Crystal record: PdPtSn2S8 (P-1)

PdPtSn2S8 was modelled from PdSnS4 (C2/m) by replacing 50% of the Pd by Pt in an ordered pattern.

The geometry is from r2SCAN+D3(BJ) (our DFT code, 500 eV cutoff) under symmetry constraints. Values from the hybrid HSE06+D3(BJ) (our DFT code) and rVV10 (our DFT code) follow a separate relaxation.

Computing times, on virtual CPUs of a shared AMD EPYC server
Method | k-points | One run
r2SCAN+D3(BJ) (our DFT code) | 5×4×5 | 2 min on 1 CPU
rVV10 (our DFT code) | 5×4×5 | 88 s on 1 CPU
r2SCAN+rVV10 (VASP) | 5×4×5 | not given
mTASK (VASP) | 5×4×5 | not given
HISS+SOC (our DFT code) | 3×3×3 | 6.6 min on 4 CPUs
HSE06+D3(BJ) (our DFT code) | 3×2×3 | 69 s on 1 CPU
PBEsol+DMFT (w2dynamics) | 6×6×6 | not given
One run is the wall time to compute the 12-atom cell from scratch, at fixed geometry with those k-points, plus any analysis of its bands, orbitals and charges, which differs between methods. Semilocal runs correct the energies, forces and stresses of HSE06+D3(BJ) (our DFT code) for a coarse k-mesh, and a single run's time leaves them out. DMFT's k-points and times are for primitive cells, which can have fewer atoms, and one run covers its bands and all the iterations of its loop.

Spin-orbit coupling is left out of the properties listed below, though the crystal holds Pt. The formation energy's elemental references include the S8 molecule. HSE06+D3(BJ) (our DFT code): In tests on layered crystals, this functional made a layer's own lattice about 1% too small, and put the layers about 3% too close. The HSE06+D3(BJ) k-mesh is coarse, which can put its gap about 0.05 eV off.

Property | r2SCAN+D3(BJ) | HSE06+D3(BJ) | rVV10
Band gap (eV) | 0.71 | 1.06 | 0.42
Formation energy (eV/atom) | −0.525 | −0.534 | −0.460
Volume per atom (Å³) | 20.69 | 19.60 | 21.44
Bulk modulus (GPa) | n/a | 54 | 46
Harmonic-mean electron mass (m_e) | 0.591 | 0.554 | 0.605
Harmonic-mean hole mass (m_e) | 0.66 | 0.51 | 0.48

In r2SCAN+D3(BJ) the gap is indirect; the valence edge is mainly S p; the conduction edge is mainly S p and Pd d. The hybrid HISS+SOC in our DFT code disagrees on the band gap, giving 1.41 eV. Dynamical mean-field theory (PBEsol+DMFT in w2dynamics; U = 5.1 eV and J = 0.7 eV on Pd d; a static U of 3 eV on S p) describes the paramagnet at 600 K. Such results depend on U and J, and a gap is typically 0.6 eV off. The paramagnet is an insulator, whose states are 2% Pd d just below the gap and 25% just above. It has a gap of about 0.7 eV and no large unscreened d moment.

At 0 K, r2SCAN+D3(BJ) finds no imaginary vibration at the zone centre.

Triclinic, P-1 (No. 2), with a = 5.935 Å, b = 7.173 Å, c = 7.173 Å, α = 60.3°, β = 89.9°, γ = 72.1°
S 2i (0.749, 0.241, 0.115), 2i (0.253, 0.258, 0.385), 2i (0.235, 0.243, 0.863), 2i (0.234, 0.746, 0.361)
Pt 1a (0, 0, 0)
Pd 1g (0, 1/2, 1/2)
Sn 1c (0, 1/2, 0), 1b (0, 0, 1/2)